Relaxed structures: Ga4TeSe2S

The S and Se atoms of Ga4TeSe2S were arranged in different patterns on the sites that they share. All patterns used one cell of 16 atoms with 6 of these sites, and the atoms and the lattice relaxed.

Ga4TeSe2S (P3m1), P3m1 order with 25% unlike pairs, relaxed in PBE+D3(BJ) (VASP):
{"group": "P3m1", "cell": {"a": 3.813, "c": 15.839}, "sites": [["Ga", "1a", 0, 0, 0.0834], ["Ga", "1a", 0, 0, 0.929], ["Ga", "1c", "2/3", "1/3", 0.4104], ["Ga", "1c", "2/3", "1/3", 0.5644], ["S", "1b", "1/3", "2/3", 0.3482], ["Se", "1c", "2/3", "1/3", 0.1562], ["Se", "1c", "2/3", "1/3", 0.8554], ["Te", "1b", "1/3", "2/3", 0.6529]]}

Ga4TeSe2S (P3m1), P3m1 order with 12% unlike pairs, relaxed in PBE+D3(BJ) (VASP):
{"group": "P3m1", "cell": {"a": 3.812, "c": 31.688}, "sites": [["Ga", "1a", 0, 0, 0.041], ["Ga", "1a", 0, 0, 0.4566], ["Ga", "1a", 0, 0, 0.5338], ["Ga", "1a", 0, 0, 0.9637], ["Ga", "1c", "2/3", "1/3", 0.2158], ["Ga", "1c", "2/3", "1/3", 0.2928], ["Ga", "1c", "2/3", "1/3", 0.7161], ["Ga", "1c", "2/3", "1/3", 0.7929], ["S", "1b", "1/3", "2/3", 0.324], ["S", "1c", "2/3", "1/3", 0.0722], ["Se", "1b", "1/3", "2/3", 0.8296], ["Se", "1c", "2/3", "1/3", 0.4202], ["Se", "1c", "2/3", "1/3", 0.5705], ["Se", "1c", "2/3", "1/3", 0.9273], ["Te", "1b", "1/3", "2/3", 0.1717], ["Te", "1b", "1/3", "2/3", 0.6719]]}

Ga4TeSe2S (P3m1), P3m1 order with 0% unlike pairs, relaxed in PBE+D3(BJ) (VASP):
{"group": "P3m1", "cell": {"a": 3.812, "c": 15.839}, "sites": [["Ga", "1a", 0, 0, 0.0786], ["Ga", "1a", 0, 0, 0.9239], ["Ga", "1b", "1/3", "2/3", 0.4282], ["Ga", "1b", "1/3", "2/3", 0.5819], ["S", "1b", "1/3", "2/3", 0.141], ["Se", "1b", "1/3", "2/3", 0.851], ["Se", "1c", "2/3", "1/3", 0.6555], ["Te", "1c", "2/3", "1/3", 0.3398]]}
